Ir2RhS8 (P-1)

This crystal was derived from Ir3S8 (R-3) by replacing 33.3% of the Ir by Rh in an ordered pattern.

How was it computed?
We optimised the atoms and lattice with plane-wave r2SCAN in VASP, keeping the symmetry. For comparison we relaxed it with PBEsol (VASP) and the machine-learned potential PET-MAD-S 1.6.

Computing times, on virtual CPUs of a shared Intel Xeon server
Method | k-points | One run
r2SCAN (VASP) | 6×6×6 | not given
r2SCAN (GPAW) | 6×6×6 | 4.8 min on 8 CPUs
PBEsol (VASP) | 6×6×6 | not given
TASK (VASP) | 6×6×6 | not given
PET-MAD-S 1.6 | n/a | under 1 s on 1 CPU
PBEsol+DMFT (w2dynamics) | 6×6×6 | not given
One run is the wall time to compute the 11-atom cell from scratch, at fixed geometry with those k-points, plus any analysis of its bands, orbitals and charges, which differs between methods. DMFT's k-points and times are for primitive cells, which can have fewer atoms, and one run covers its bands and all the iterations of its loop.

The formation energy's elemental references include the S8 molecule. The density of states is a broadened average over interpolated bands, and can be 20% or more from the value at the Fermi level itself.

Where are the atoms?
data_Ir2RhS8
_symmetry_space_group_name_H-M 'P-1'
_symmetry_Int_Tables_number 2
_cell_length_a 5.682
_cell_length_b 5.686
_cell_length_c 5.693
_cell_angle_alpha 89.14
_cell_angle_beta 89.52
_cell_angle_gamma 89.37
loop_
_atom_site_label
_atom_site_fract_x
_atom_site_fract_y
_atom_site_fract_z
S1 0.1232 0.1246 0.1256
S2 0.1041 0.39 0.6106
S3 0.6088 0.1043 0.3924
S4 0.3909 0.6087 0.1029
Rh1 0.5 0 0
Ir1 0 0.5 0
Ir2 0 0 0.5

What is known of its stability?
At 0 K, PET-MAD-S 1.6 finds no imaginary vibration at the zone centre. Its r2SCAN energy of mixing from Ir3S8 and Rh3S8 in the R-3 structure is +3 meV/atom.

What does the calculation predict?
Property | r2SCAN | PBEsol | PET-MAD-S 1.6
Formation energy (eV/atom) | −0.465 | −0.466 | −0.493
Volume per atom (Å³) | 16.72 | 16.16 | 16.72
Bulk modulus (GPa) | n/a | n/a | 107
Density of states within 0.4 eV of E_F (states/eV per atom) | 0.32 | 0.35 | n/a

It has no band gap in r2SCAN, and the states at the Fermi level are mainly S p, Rh d and Ir d. The hybrid HSE06 in the program VASP has no result, as it failed a test of convergence. Dynamical mean-field theory (PBEsol+DMFT in w2dynamics; U = 4.5 eV and J = 0.67 eV on Rh d; a static U of 3 eV on S p) describes the paramagnet at 600 K. Such results depend on U and J, and some true Mott insulators stay metals. The paramagnet is a Fermi liquid. It has a mass enhancement of 1.0 and no large unscreened d moment.